Relaxed structures: PdNi2Sn

In PdNi2Sn, one Pd atom in 8 was replaced by Zn, Ag or Cd. All runs used one cell of 32 atoms, in which the atoms and the lattice relaxed.

Zn substituting for Pd in PdNi2Sn (P4/mmm), 1 in 8, relaxed in r2SCAN:
{"group": "I4/mmm", "cell": {"a": 7.732, "c": 14.685}, "sites": [["Ni", "16n", 0, 0.2446, 0.1213], ["Ni", "16n", 0, 0.2508, 0.3743], ["Pd", "2b", 0, 0, 0.5], ["Pd", "4c", 0, 0.5, 0], ["Pd", "4d", 0, 0.5, 0.25], ["Pd", "4e", 0, 0, 0.2491], ["Sn", "8f", 0.25, 0.25, 0.25], ["Sn", "8h", 0.2457, 0.2457, 0.5], ["Zn", "2a", 0, 0, 0]]}

Zn substituting for Pd in PdNi2Sn (P4/mmm), 1 in 8, relaxed in PBEsol:
{"group": "I4/mmm", "cell": {"a": 7.7, "c": 14.621}, "sites": [["Ni", "16n", 0, 0.2448, 0.1215], ["Ni", "16n", 0, 0.2508, 0.3743], ["Pd", "2b", 0, 0, 0.5], ["Pd", "4c", 0, 0.5, 0], ["Pd", "4d", 0, 0.5, 0.25], ["Pd", "4e", 0, 0, 0.2492], ["Sn", "8f", 0.25, 0.25, 0.25], ["Sn", "8h", 0.2457, 0.2457, 0.5], ["Zn", "2a", 0, 0, 0]]}

Ag substituting for Pd in PdNi2Sn (P4/mmm), 1 in 8, relaxed in r2SCAN:
{"group": "I4/mmm", "cell": {"a": 7.735, "c": 14.792}, "sites": [["Ag", "2a", 0, 0, 0], ["Ni", "16n", 0, 0.2498, 0.3743], ["Ni", "16n", 0, 0.2517, 0.1245], ["Pd", "2b", 0, 0, 0.5], ["Pd", "4c", 0, 0.5, 0], ["Pd", "4d", 0, 0.5, 0.25], ["Pd", "4e", 0, 0, 0.2486], ["Sn", "8f", 0.25, 0.25, 0.25], ["Sn", "8h", 0.246, 0.246, 0.5]]}

Ag substituting for Pd in PdNi2Sn (P4/mmm), 1 in 8, relaxed in PBEsol:
{"group": "I4/mmm", "cell": {"a": 7.699, "c": 14.732}, "sites": [["Ag", "2a", 0, 0, 0], ["Ni", "16n", 0, 0.2499, 0.3744], ["Ni", "16n", 0, 0.2516, 0.1245], ["Pd", "2b", 0, 0, 0.5], ["Pd", "4c", 0, 0.5, 0], ["Pd", "4d", 0, 0.5, 0.25], ["Pd", "4e", 0, 0, 0.2487], ["Sn", "8f", 0.25, 0.25, 0.25], ["Sn", "8h", 0.2462, 0.2462, 0.5]]}

Cd substituting for Pd in PdNi2Sn (P4/mmm), 1 in 8, relaxed in r2SCAN:
{"group": "I4/mmm", "cell": {"a": 7.78, "c": 14.701}, "sites": [["Cd", "2a", 0, 0, 0], ["Ni", "16n", 0, 0.2502, 0.3736], ["Ni", "16n", 0, 0.2521, 0.1238], ["Pd", "2b", 0, 0, 0.5], ["Pd", "4c", 0, 0.5, 0], ["Pd", "4d", 0, 0.5, 0.25], ["Pd", "4e", 0, 0, 0.2479], ["Sn", "8f", 0.25, 0.25, 0.25], ["Sn", "8h", 0.2419, 0.2419, 0.5]]}

Cd substituting for Pd in PdNi2Sn (P4/mmm), 1 in 8, relaxed in PBEsol:
{"group": "I4/mmm", "cell": {"a": 7.743, "c": 14.645}, "sites": [["Cd", "2a", 0, 0, 0], ["Ni", "16n", 0, 0.2502, 0.3736], ["Ni", "16n", 0, 0.2521, 0.1238], ["Pd", "2b", 0, 0, 0.5], ["Pd", "4c", 0, 0.5, 0], ["Pd", "4d", 0, 0.5, 0.25], ["Pd", "4e", 0, 0, 0.248], ["Sn", "8f", 0.25, 0.25, 0.25], ["Sn", "8h", 0.2422, 0.2422, 0.5]]}
